In2Al4As3PSb2 (C2)

In2Al4As3PSb2 was modelled from InAl2P2Sb (Imm2; itself made from AlP by substitution) by replacing 75% of the P by As in an ordered pattern.

The geometry is from HSE06 (our DFT code, 420 eV cutoff) under symmetry constraints. Values from r2SCAN (our DFT code) and the machine-learned potential PET-MAD-S 1.6 follow a separate relaxation.

Computing times, on virtual CPUs of a shared AMD EPYC server
Method | k-points | One run
HSE06 (our DFT code) | 3×3×3 | 1.8 min on 2 CPUs
r2SCAN (our DFT code) | 4×4×4 | 2 min on 1 CPU
TPSS (VASP) | 4×4×4 | not given
PET-MAD-S 1.6 | n/a | under 1 s on 1 CPU
One run is the wall time to compute the 12-atom cell from scratch, at fixed geometry with those k-points, plus any analysis of its bands, orbitals and charges, which differs between methods. Semilocal runs correct the energies, forces and stresses of HSE06 (our DFT code) for a coarse k-mesh, and a single run's time leaves them out.

Spin-orbit coupling is left out of the properties listed below, though the crystal holds Sb. The formation energy's elemental references include orthorhombic P. The HSE06 k-mesh is coarse, which can put its gap about 0.05 eV off.

The crystal is monoclinic (C2). Its primitive cell in extended XYZ format, in Å:
12
Lattice="4.2084 4.1834 0 4.2085 -4.1835 0 -2.1042 -2.0917 -8.9121" pbc="T T T"
Al 6.272 -2.087 -8.815
Al 2.145 -2.096 -8.815
Al 4.213 -0.051 -6.188
Al 4.204 -4.133 -6.188
As 4.208 2.092 -1.231
As 4.208 -2.092 -1.254
As 0 -2.092 -7.507
P 4.208 -2.092 -7.516
In 2.119 2.078 -2.818
In 2.089 -2.078 -2.818
Sb 2.104 0 -4.629
Sb 2.104 -4.184 -4.607

Property | HSE06 | r2SCAN | PET-MAD-S 1.6
Band gap (eV) | 1.19 | 0.91 | n/a
Formation energy (eV/atom) | −0.417 | −0.425 | −0.417
Volume per atom (Å³) | 26.15 | 26.18 | 26.20
Bulk modulus (GPa) | n/a | n/a | 60

In HSE06 the gap is direct in this ordered cell. Local-orbital PBEsol in the program GPAW disagrees on the band gap, giving 0.46 eV. OptB88-vdW in the program VASP disagrees on the band gap, giving 0.47 eV.

At 0 K, HSE06 finds no imaginary vibration at the zone centre.